Orthorhombic Ba2CaSn3O9 from first principles

Ba2CaSn3O9 was modelled from Ba2CaTi3O9 (Amm2; itself made from BaTiO3 by substitution) by replacing Ti by Sn.

Structure relaxed by PBE in the program GPAW. Also run on that structure: LAK (VASP). Relaxed separately: the machine-learned potential MACE-MPA-0.

Computing times, on virtual CPUs of a shared server
Method | k-points | One run
PBE (GPAW) | 6×5×5 | 7.5 min on 8 CPUs
LAK (VASP) | 6×5×5 | not given
MACE-MPA-0 | n/a | under 1 s on 1 CPU
One run is the wall time to compute the 15-atom cell from scratch, at fixed geometry with those k-points, plus any analysis of its bands, orbitals and charges, which differs between methods.

A machine-learned potential finds that this structure, once disturbed, distorts and gains at least 18 meV per atom.

Property | Method and value
Band gap (eV) | PBE gives 0.80, LAK gives 1.80
Formation energy (eV/atom) | PBE gives −2.131, MACE-MPA-0 gives −2.295
Volume per atom (Å³) | PBE gives 14.15, MACE-MPA-0 gives 14.27
Harmonic-mean electron mass (m_e) | PBE gives 0.166, LAK gives 0.211

In PBE the gap is indirect; the valence edge is mainly O p; the conduction edge is mainly Sn s and O s. In VASP, PBE gives a band gap of 0.63 eV. Local-orbital PBE in the program CP2K disagrees on the band gap, giving 0.18 eV.

At 0 K, MACE-MPA-0 finds it unstable, with imaginary vibration at the zone centre (down to 124i cm⁻¹).

The crystal is orthorhombic (Amm2). Its primitive cell in extended XYZ format, in Å:
15
Lattice="-4.1322 0 0 0 -2.9276 8.7747 0 2.9276 8.7747" pbc="T T T"
O -2.066 1.46 13.123
O -2.066 -1.46 13.123
O 0 0 2.726
O -2.066 1.476 7.313
O -2.066 -1.476 7.313
O 0 0 14.619
O -2.066 -1.521 10.143
O -2.066 1.521 10.143
O 0 0 8.778
Ca 0 0 0.157
Sn -2.066 0 2.886
Sn -2.066 0 14.643
Sn -2.066 0 8.748
Ba 0 0 11.674
Ba 0 0 5.88